BaSrSc4O8 (P-31m)

This crystal was built from BaSrAl4O8 (P-31m) by replacing Al by Sc.

Structure relaxed by HSE06 in the program VASP. Also run on that structure: the hybrid DD-r2SCANH (VASP). Relaxed separately: r2SCAN (VASP) and the machine-learned potential SevenNet-l3i5.

Computing times, on virtual CPUs of a shared Intel Xeon server
Method | k-points | One run
HSE06 (VASP) | 3×3×2 | 9.2 min on 16 CPUs
r2SCAN (VASP) | 5×5×3 | 3.6 min on 2 CPUs
DD-r2SCANH (VASP) | 3×3×2 | 7.5 min on 16 CPUs
SevenNet-l3i5 | n/a | 1 s on 1 CPU
One run is the wall time to compute the 14-atom cell from scratch, at fixed geometry with those k-points, plus any analysis of its bands, orbitals and charges, which differs between methods. One run of DD-r2SCANH (VASP) leaves out the run for its permittivity. Semilocal runs correct the energies, forces and stresses of HSE06 (VASP) for a coarse k-mesh, and a single run's time leaves them out.

DD-r2SCANH is a dielectric-dependent global hybrid on r2SCAN, whose share of exact exchange is 1/ε∞. By the cell's electronic permittivity in PBEsol, 1/ε∞ is 27.0%. The HSE06 k-mesh is coarse, which can put its gap about 0.05 eV off.

data_BaSrSc4O8
_symmetry_space_group_name_H-M 'P-31m'
_symmetry_Int_Tables_number 162
_cell_length_a 5.788
_cell_length_b 5.788
_cell_length_c 8.081
_cell_angle_alpha 90
_cell_angle_beta 90
_cell_angle_gamma 120
loop_
_atom_site_label
_atom_site_fract_x
_atom_site_fract_y
_atom_site_fract_z
O1 0.3333 0.6667 0
O2 0 0.3311 0.2959
Sc1 0.3333 0.6667 0.2389
Sr1 0 0 0.5
Ba1 0 0 0

Sr has 6 O at 2.53 Å; Sc has 4 O at 1.93 to 1.99 Å.

Property | Method and value
Band gap (eV) | HSE06 gives 5.62, r2SCAN gives 4.72, DD-r2SCANH gives 6.81
Formation energy (eV/atom) | HSE06 gives −3.360, r2SCAN gives −3.477, SevenNet-l3i5 gives −3.212
Volume per atom (Å³) | HSE06 gives 16.75, r2SCAN gives 16.74, SevenNet-l3i5 gives 17.15
Bulk modulus (GPa) | SevenNet-l3i5 gives 72
Harmonic-mean electron mass (m_e) | r2SCAN gives 0.474
Shear modulus (GPa) | SevenNet-l3i5 gives 21
Highest TO phonon at Γ (cm⁻¹) | SevenNet-l3i5 gives 778

In HSE06 the gap is direct; the valence edge is mainly O p.

At 0 K, PBEsol in the program VASP finds it unstable, with imaginary vibration at the zone centre (down to 63i cm⁻¹).